Relaxed structures: MgLa2Co2

A uniaxial stress strained MgLa2Co2 along [001]. Positive strain is tensile. Indices refer to the conventional cell of the ordered crystal (Cmmm). The atoms and the rest of the lattice relaxed, so that the only stress is the imposed one.

MgLa2Co2 (Cmmm), -2.4% uniaxial strain along [001], spin-polarized, relaxed in PBEsol (VASP):
{"group": "Cmmm", "cell": {"a": 3.89, "b": 14.714, "c": 3.942}, "sites": [["Co", "4j", 0, 0.2902, 0.5], ["La", "4i", 0, 0.1412, 0], ["Mg", "2c", 0, 0.5, 0.5]]}

MgLa2Co2 (Cmmm), -1.2% uniaxial strain along [001], spin-polarized, relaxed in PBEsol (VASP):
{"group": "Cmmm", "cell": {"a": 3.917, "b": 14.534, "c": 3.99}, "sites": [["Co", "4j", 0, 0.2884, 0.5], ["La", "4i", 0, 0.1402, 0], ["Mg", "2c", 0, 0.5, 0.5]]}

MgLa2Co2 (Cmmm), +1.2% uniaxial strain along [001], spin-polarized, relaxed in PBEsol (VASP):
{"group": "Cmmm", "cell": {"a": 3.933, "b": 14.241, "c": 4.087}, "sites": [["Co", "4j", 0, 0.287, 0.5], ["La", "4i", 0, 0.1392, 0], ["Mg", "2c", 0, 0.5, 0.5]]}

MgLa2Co2 (Cmmm), +2.4% uniaxial strain along [001], spin-polarized, relaxed in PBEsol (VASP):
{"group": "Cmmm", "cell": {"a": 3.932, "b": 14.117, "c": 4.136}, "sites": [["Co", "4j", 0, 0.2867, 0.5], ["La", "4i", 0, 0.139, 0], ["Mg", "2c", 0, 0.5, 0.5]]}

MgLa2Co2 (Cmmm), +2.4% uniaxial strain along [001], other dimensions held, spin-polarized, relaxed in PBEsol (VASP):
{"group": "Cmmm", "cell": {"a": 3.928, "b": 14.38, "c": 4.136}, "sites": [["Co", "4j", 0, 0.2863, 0.5], ["La", "4i", 0, 0.1399, 0], ["Mg", "2c", 0, 0.5, 0.5]]}
